Orthorhombic Zr3Pt4Si4 from first principles

The starting structure is a calculated one from the Alexandria database (agm002241335).

Our DFT code relaxed the cell in r2SCAN, with our DFT code's soft PAW datasets, plane waves to 500 eV, Gaussian smearing of 0.1 eV. A copy was also relaxed with the hybrid HISS (our DFT code) and PBEsol (our DFT code).

Computing times, on virtual CPUs of a shared AMD EPYC server
Method | k-points | One run
r2SCAN (our DFT code) | 7×7×7 | 90 s on 1 CPU
r2SCAN (VASP) | 7×7×7 | not given
PBEsol (our DFT code) | 7×7×7 | 60 s on 1 CPU
LAK (VASP) | 7×7×7 | not given
SCAN+rVV10 (VASP) | 7×7×7 | not given
HSE06 (our DFT code) | 7×7×7 | 77 s on 8 CPUs
HISS (our DFT code) | 7×7×7 | 60 s on 8 CPUs
One run is the wall time to compute the 11-atom cell from scratch, at fixed geometry with those k-points, plus any analysis of its bands, orbitals and charges, which differs between methods.

HISS tends to make a metal's bands too wide and its moments too large, so a GGA is often nearer to measurement. HISS is a doubly range-separated hybrid on PBE, with exact exchange only at middle range. The density of states is a broadened average over interpolated bands, and can be 20% or more from the value at the Fermi level itself.

The crystal is orthorhombic (Immm). Its primitive cell in JSON:
{"lattice_angstrom": [[-4.025, 0.0, 0.0], [0.0, 6.802, 0.0], [2.0125, -3.401, -6.527]], "species": ["Si", "Si", "Si", "Si", "Zr", "Zr", "Zr", "Pt", "Pt", "Pt", "Pt"], "fractional": [[0.5, 0.6854, 0.0], [0.5, 0.3146, 0.0], [0.7865, 0.7865, 0.5731], [0.2135, 0.2135, 0.4269], [0.0, 0.0, 0.0], [0.1204, 0.6204, 0.2407], [0.8796, 0.3796, 0.7593], [0.6727, 0.9669, 0.3455], [0.3273, 0.0331, 0.6545], [0.6727, 0.3785, 0.3455], [0.3273, 0.6215, 0.6545]]}

Method | Formation energy (eV/atom) | Volume per atom (Å³) | Bulk modulus (GPa) | Density of states within 0.4 eV of E_F (states/eV per atom)
r2SCAN | −1.101 | 16.25 | 198 | 0.30
HISS | n/a | 15.98 | n/a | 0.19
PBEsol | −1.098 | 15.99 | 202 | 0.34

It has no band gap in r2SCAN, and the states at the Fermi level are mainly Zr d and Pt d. It has none in HISS either.

At 0 K, PBEsol finds no imaginary vibration at the zone centre, though the machine-learned potential PET-OMat-S finds it unstable, with imaginary vibration at the zone centre (down to 38i cm⁻¹).